CsGd2CuS4 (Cmcm)

The starting structure is that of CsCuBi2S4 (Cmc21), with Bi replaced by Gd.

VASP relaxed the atoms and the lattice in PBE+U, with PBE PAW potentials (S, Cu, Cs_sv, Gd), a 520 eV cutoff, Gaussian smearing of 0.05 eV, U = 6 eV on Gd f and 6×6×2 k-points along the computed cell's own vectors. The spins are collinear and spin–orbit coupling is left out, so no moment has an orbital part. An atom's moment is the part within a sphere round it, so the atoms' moments needn't add up to the cell's. In a test, a search of spin orders like the one below ended with antiparallel spins for three in four known antiferromagnets, and with parallel ones for seven in eight ferromagnets.

Computing times, on virtual CPUs of a shared Intel Xeon server
Method | k-points | Work | Runs | Total CPU time
PBE+U (VASP) | 6×6×2 | 1 cell of 16 atoms, relaxed | 5 | 26 h
A total includes any relaxation, mostly from another method's geometry, and further runs for band edges, spin states, other properties or references, whose cells and meshes can differ.

The PBE+U formation energy is against the pure elements, each relaxed by the same method. It includes the fitted corrections of Wang et al. (2021) that the Materials Project uses: −0.503 eV for each S. In a test on known compounds, such values lay typically 0.05 eV per atom from measured enthalpies, and over 0.18 in one case of ten. It doesn't show whether the crystal is stable against other compounds.

The crystal is orthorhombic (Cmcm). Its 16-atom cell in POSCAR format:
CsGd2CuS4
1.0
2.0275 -7.1169 0
2.0275 7.1169 0
0 0 13.9868
S Cu Cs Gd
8 2 2 4
Direct
0 0 0.2468
0.744 0.256 0.3537
0.256 0.744 0.8537
0 0 0.7468
0.744 0.256 0.64
0.4169 0.5831 0.4968
0.5831 0.4169 0.9968
0.256 0.744 0.14
0.1682 0.8318 0.9968
0.8318 0.1682 0.4968
0.1049 0.8951 0.4968
0.8951 0.1049 0.9968
0.3659 0.6341 0.6859
0.6341 0.3659 0.1859
0.6341 0.3659 0.8077
0.3659 0.6341 0.3077

Spin moments in μB, in the same order of atoms:
PBE+U: 0.00 0.02 0.02 0.00 −0.02 0.00 0.00 −0.02 0.00 0.00 0.00 0.00 6.86 6.86 −6.86 −6.86

Property | Method and value
Net spin moment of the 16-atom cell | PBE+U gives 0.00 μB
Formation energy | PBE+U gives −1.869 eV/atom
Volume | PBE+U gives 25.23 Å³ per atom

In PBE+U the state given has antiparallel spins that cancel, and a gap at the computed k-points. Its spins started with sizes of 7 μB on Gd. The crystal was first relaxed from a start with parallel spins, and two other patterns of signs were then tried at that geometry. The lower lay 2 meV per atom of Gd below the first state, so it was relaxed in its turn and is the one given. The first had parallel spins, with a net moment of 28.00 μB for this cell. So small a difference leaves the true order open. The relaxation kept the symmetry of the atoms and their starting spins. Any distortions of under 0.02 Å were then averaged out. The crystal started in the space group Cmc21 and ended in Cmcm. That change may belong to this one state at 0 K, and need not be seen in a sample.